Relaxed structures: Pb4SSe3

One point defect at a time was put into Pb4SSe3: S vacancy; Se vacancy (site 1 of 2); Pb-on-Se antisite (site 2 of 2). The perfect cell has 32 atoms. Its lattice was held, and the atoms relaxed.

Pb4SSe3 (Imm2), relaxed in PBEsol:
{"group": "Imm2", "cell": {"a": 6.055, "b": 12.105, "c": 6.061}, "sites": [["Pb", "2a", 0, 0, 0.2527], ["Pb", "2b", 0, 0.5, 0.249], ["Pb", "4d", 0, 0.2564, 0.7531], ["S", "2b", 0, 0.5, 0.7568], ["Se", "2a", 0, 0, 0.7546], ["Se", "4d", 0, 0.25, 0.2545]]}

A neutral S vacancy in Pb4SSe3 (Imm2), 32-atom cell, relaxed in PBEsol (doubtful: the k-mesh, or the interpolation on it, may be too coarse):
{"group": "Fmm2", "cell": {"a": 12.11, "b": 24.21, "c": 12.122}, "sites": [["Pb", "4a", 0, 0, 0.1065], ["Pb", "4a", 0, 0, 0.6175], ["Pb", "8b", 0.25, 0.25, 0.3802], ["Pb", "8c", 0, 0.1174, 0.8793], ["Pb", "8c", 0, 0.1234, 0.3771], ["Pb", "8c", 0, 0.2499, 0.1266], ["Pb", "8d", 0.2472, 0, 0.3805], ["Pb", "16e", 0.2498, 0.1281, 0.6282], ["S", "4a", 0, 0, 0.3828], ["S", "8b", 0.25, 0.25, 0.1252], ["Se", "8c", 0, 0.1243, 0.1253], ["Se", "8c", 0, 0.1252, 0.6262], ["Se", "8c", 0, 0.2472, 0.8758], ["Se", "8d", 0.2494, 0, 0.1278], ["Se", "16e", 0.2496, 0.1249, 0.8776]]}

A neutral Se vacancy (site 1 of 2) in Pb4SSe3 (Imm2), 32-atom cell, relaxed in PBEsol (doubtful: the k-mesh, or the interpolation on it, may be too coarse):
{"group": "Fmm2", "cell": {"a": 12.11, "b": 24.21, "c": 12.122}, "sites": [["Pb", "4a", 0, 0, 0.3897], ["Pb", "4a", 0, 0, 0.8782], ["Pb", "8b", 0.25, 0.25, 0.1255], ["Pb", "8c", 0, 0.125, 0.6249], ["Pb", "8c", 0, 0.1283, 0.1261], ["Pb", "8c", 0, 0.25, 0.8751], ["Pb", "8d", 0.2446, 0, 0.6193], ["Pb", "16e", 0.2499, 0.1221, 0.8756], ["S", "8c", 0, 0.2472, 0.6276], ["S", "8d", 0.2498, 0, 0.3833], ["Se", "4a", 0, 0, 0.126], ["Se", "8b", 0.25, 0.25, 0.377], ["Se", "8c", 0, 0.1247, 0.3773], ["Se", "8c", 0, 0.1249, 0.877], ["Se", "16e", 0.2499, 0.1249, 0.6267]]}

A neutral Pb-on-Se antisite (site 2 of 2) in Pb4SSe3 (Imm2), 32-atom cell, spin-polarized, relaxed in PBEsol:
32
Lattice="0 6.0551 -6.0608 0 6.0551 6.0608 12.1052 -6.0551 0" pbc="T T T"
Se 12.09 -1.514 -3.061
Se 9.079 1.514 -3.06
Pb 3.118 4.541 -3.125
S 6.07 4.541 -3.115
Pb 6.047 1.525 -3.041
Pb 9.011 4.541 -3.048
Pb 0.005 7.57 -3.032
S 12.082 -4.55 -0.036
Pb 9.144 -4.542 -0.02
Pb 6.083 -1.514 0.05
Se 9.048 -1.514 -0.03
Pb 12.026 -1.514 -0.014
Pb 2.926 1.451 -0.022
Se 6.07 1.515 -0.03
Pb 9.144 1.514 -0.02
S 12.082 1.523 -0.036
Pb 3.029 4.541 -0.04
Se 9.112 4.541 -0.031
Pb 12.075 4.541 -0.015
Pb 2.926 7.631 -0.022
Se 6.07 7.568 -0.03
Pb 6.133 4.541 0.091
Se 12.089 -1.514 2.999
Se 3.026 1.514 2.998
Pb 6.047 1.503 3.02
Se 9.079 1.514 3.001
S 6.082 4.541 2.972
Pb 9.017 4.541 3.016
Pb 0.005 7.568 3.029
Se 3.026 7.569 2.998
Pb 3.129 4.541 3.063
Se 3.026 4.541 6.028
